Relaxed structures: Pd2GeSi

Biaxial strain was applied to Pd2GeSi in the (100) plane. Positive strain is tensile. Indices refer to the conventional cell of the ordered crystal (Pmn21). The atoms and the rest of the lattice relaxed, so that the only stress is the imposed one.

Pd2GeSi (Pmn21), -2% biaxial strain in the (100) plane, relaxed in PBEsol (GPAW):
{"group": "Pmn2_1", "cell": {"a": 3.583, "b": 5.575, "c": 6.032}, "sites": [["Ge", "2a", 0, 0.929, 0.4179], ["Pd", "2a", 0, 0.265, 0.6875], ["Pd", "2a", 0, 0.7476, 0.8114], ["Si", "2a", 0, 0.4302, 0.0832]]}

Pd2GeSi (Pmn21), -1% biaxial strain in the (100) plane, relaxed in PBEsol (GPAW):
{"group": "Pmn2_1", "cell": {"a": 3.533, "b": 5.631, "c": 6.094}, "sites": [["Ge", "2a", 0, 0.9303, 0.4212], ["Pd", "2a", 0, 0.265, 0.6882], ["Pd", "2a", 0, 0.7463, 0.8104], ["Si", "2a", 0, 0.4311, 0.0801]]}

Pd2GeSi (Pmn21), +1% biaxial strain in the (100) plane, relaxed in PBEsol (GPAW):
{"group": "Pmn2_1", "cell": {"a": 3.414, "b": 5.745, "c": 6.217}, "sites": [["Ge", "2a", 0, 0.9339, 0.4278], ["Pd", "2a", 0, 0.2661, 0.6897], ["Pd", "2a", 0, 0.7435, 0.8087], ["Si", "2a", 0, 0.4323, 0.0738]]}

Pd2GeSi (Pmn21), +2% biaxial strain in the (100) plane, relaxed in PBEsol (GPAW):
{"group": "Pmn2_1", "cell": {"a": 3.359, "b": 5.802, "c": 6.279}, "sites": [["Ge", "2a", 0, 0.935, 0.4309], ["Pd", "2a", 0, 0.2669, 0.6901], ["Pd", "2a", 0, 0.7423, 0.8082], ["Si", "2a", 0, 0.4326, 0.0709]]}

Pd2GeSi (Pmn21), +2% biaxial strain in the (100) plane, other dimensions held, relaxed in PBEsol (GPAW):
{"group": "Pmn2_1", "cell": {"a": 3.475, "b": 5.802, "c": 6.279}, "sites": [["Ge", "2a", 0, 0.9355, 0.4267], ["Pd", "2a", 0, 0.2645, 0.6907], ["Pd", "2a", 0, 0.7409, 0.8073], ["Si", "2a", 0, 0.4348, 0.0753]]}
